As2Se2S (C2/m)

As2Se2S was built from As2Se3 (C2/m) by replacing 33.3% of the Se by S in an ordered pattern.

The geometry is from PBE+D3(BJ) (VASP, 370 eV cutoff) under symmetry constraints. Single-point runs followed with the hybrid HSE06+D3(BJ) (our DFT code).

Computing times, on virtual CPUs of a shared Intel Xeon (Granite Rapids) server
Method | k-points | One run
PBE+D3(BJ) (VASP) | 7×7×3 | not given
HSE06+D3(BJ) (our DFT code) | 4×4×2 | 3.8 min on 2 CPUs
One run is the wall time to compute the 10-atom cell from scratch, at fixed geometry with those k-points, plus any analysis of its bands, orbitals and charges, which differs between methods.

The formation energy's elemental references include the S8 molecule. In PBE+D3(BJ), the valence edge lies off the points of symmetry and was only roughly located, which at times puts the hole mass 10% or more off.

{"space_group": "C2/m (No. 12)", "abc_angstrom": [13.002, 3.681, 9.263], "angles": [90, 95.69, 90], "sites": [["As", "4i", 0.3868, 0, 0.5582], ["As", "4i", 0.1991, 0, 0.1393], ["S", "4i", 0.0377, 0, 0.2945], ["Se", "4i", 0.2178, 0, 0.6585], ["Se", "4i", 0.3776, 0, 0.0383]]}

Property | Method and value
Band gap (eV) | PBE+D3(BJ) gives 0.57, HSE06+D3(BJ) gives 1.01
Formation energy (eV/atom) | PBE+D3(BJ) gives −0.139
Volume per atom (Å³) | PBE+D3(BJ) gives 22.06
Harmonic-mean electron mass (m_e) | PBE+D3(BJ) gives 0.275
Harmonic-mean hole mass (m_e) | PBE+D3(BJ) gives 0.20

In PBE+D3(BJ) the gap is nearly direct; the valence edge is mainly Se p; the conduction edge is mainly Se p and As p.

At 0 K, PBE+D3(BJ) finds no imaginary vibration at the zone centre. Its PBE+D3(BJ) energy of mixing from As2Se3 and As2S3 in the C2/m structure is +13 meV/atom.